Relaxed structures: Zr2CSi

One point defect at a time was put into Zr2CSi: C-on-Si antisite; H interstitial. The perfect cell has 32 atoms. Its lattice was held, and the atoms relaxed.

A neutral C-on-Si antisite in Zr2CSi (Pmc21), 32-atom cell, relaxed in r2SCAN:
32
Lattice="0 5.0659 6.7802 0 -5.0659 6.7802 6.8319 -5.0659 0" pbc="T T T"
Zr 0.008 -0.729 1.155
Zr 5.118 -3.201 2.178
Si 5.178 -5.835 3.181
Si 1.708 -0.679 3.173
C 0.078 -1.93 3.678
C 3.338 -1.93 3.678
Zr 3.327 -4.457 4.443
Zr 6.811 -4.34 4.562
Zr 3.436 0.726 4.562
Zr 5.172 -7.013 5.592
Zr 1.708 -1.895 5.608
Zr 5.075 -1.947 5.592
Si 5.117 -4.425 6.536
Si 5.131 0.641 6.536
Si 1.708 0.759 6.529
Si 1.708 -4.326 6.587
C 6.822 -8.262 7.061
C 3.426 -3.196 7.061
C 0.057 1.948 7.06
C 3.359 1.948 7.06
Zr 3.408 -5.795 7.936
Zr 0.072 -0.694 8.103
Zr 3.344 -0.694 8.103
Zr 1.708 1.948 8.916
Zr 5.13 -3.201 8.959
Zr 1.708 -3.027 9.081
C 1.708 -0.162 9.711
Si 5.07 -5.835 9.961
C 6.593 -7.108 10.5
C 3.655 -2.042 10.5
Zr 0.089 0.609 11.224
Zr 1.708 -1.842 12.137

A neutral C-on-Si antisite in Zr2CSi (Pmc21), 32-atom cell, relaxed in PBEsol:
32
Lattice="0 5.0284 6.7202 0 -5.0284 6.7202 6.7821 -5.0284 0" pbc="T T T"
Zr 0.006 -0.736 1.144
Zr 5.078 -3.164 2.159
Si 1.696 -0.668 3.141
Si 5.14 -5.775 3.155
C 0.068 -1.927 3.641
C 3.323 -1.927 3.641
Zr 3.303 -4.414 4.413
Zr 6.766 -4.293 4.519
Zr 3.408 0.735 4.519
Zr 5.135 -6.965 5.54
Zr 1.696 -1.892 5.548
Zr 5.039 -1.937 5.54
Si 5.088 -4.395 6.485
Si 1.696 -4.298 6.539
Si 5.085 0.634 6.485
Si 1.696 0.738 6.474
C 6.774 -8.187 7.001
C 3.399 -3.159 7.001
C 0.041 1.928 6.985
C 3.35 1.928 6.985
Zr 3.385 -5.764 7.864
Zr 0.072 -0.701 8.031
Zr 3.319 -0.701 8.031
Zr 1.696 1.925 8.847
Zr 5.095 -3.164 8.88
Zr 1.696 -2.99 8.998
C 1.696 -0.201 9.642
Si 5.033 -5.775 9.875
C 6.563 -7.049 10.401
C 3.61 -2.021 10.401
Zr 0.088 0.615 11.133
Zr 1.696 -1.83 12.031

A neutral H interstitial in Zr2CSi (Pmc21), 32-atom cell, relaxed in r2SCAN:
33
Lattice="0 5.0659 6.7802 0 -5.0659 6.7802 6.8319 -5.0659 0" pbc="T T T"
Zr 0 -0.707 1.138
Zr 5.126 -3.161 2.202
Si 5.128 -5.757 3.145
Si 1.704 -0.691 3.145
C 0 -1.894 3.663
C 3.41 -1.897 3.681
Zr 3.416 -4.34 4.536
Zr 3.416 0.726 4.536
Zr 0 0.73 4.562
Zr 5.118 -6.954 5.566
Zr 1.714 -1.888 5.566
Zr 5.111 -1.906 5.567
H 0 4.235 5.912
Si 5.123 -4.378 6.541
Si 1.709 0.688 6.541
Si 1.772 -4.324 6.569
Si 5.06 0.742 6.569
C 0 -3.208 7.046
C 3.425 -3.151 7.059
C 0 1.814 7.083
C 3.407 1.915 7.059
Zr 0 -0.735 7.927
Zr 3.424 -5.802 7.954
Zr 3.408 -0.736 7.954
Zr 1.706 -3.161 8.982
Zr 5.134 -3.164 8.962
Zr 1.698 1.902 8.962
Si 5.149 -5.748 9.937
Si 1.683 -0.682 9.937
C 0 -1.979 10.377
C 3.422 -1.897 10.461
Zr 0 0.766 11.368
Zr 1.721 -1.906 12.348

A neutral H interstitial in Zr2CSi (Pmc21), 32-atom cell, relaxed in PBEsol:
33
Lattice="0 5.0284 6.7202 0 -5.0284 6.7202 6.7821 -5.0284 0" pbc="T T T"
Zr 0 -0.716 1.131
Zr 5.088 -3.129 2.177
Si 5.09 -5.706 3.124
Si 1.692 -0.678 3.124
C 0 -1.881 3.626
C 3.386 -1.884 3.642
Zr 3.39 -4.298 4.497
Zr 0 0.734 4.524
Zr 3.392 0.731 4.497
Zr 5.08 -6.915 5.517
Zr 1.702 -1.887 5.517
Zr 5.074 -1.904 5.516
H 0 4.215 5.854
Si 5.082 -4.355 6.488
Si 1.754 -4.309 6.512
Si 1.7 0.674 6.488
Si 5.028 0.72 6.512
C 0 -3.176 6.984
C 3.402 -3.12 6.995
C 0 1.811 7.017
C 3.38 1.909 6.995
Zr 3.398 -5.77 7.886
Zr 0 -0.74 7.858
Zr 3.384 -0.741 7.886
Zr 1.695 -3.129 8.897
Zr 5.096 -3.129 8.879
Zr 1.686 1.899 8.879
Si 5.112 -5.699 9.854
Si 1.67 -0.67 9.854
C 0 -1.97 10.287
C 3.396 -1.884 10.362
Zr 0 0.774 11.267
Zr 1.708 -1.904 12.236
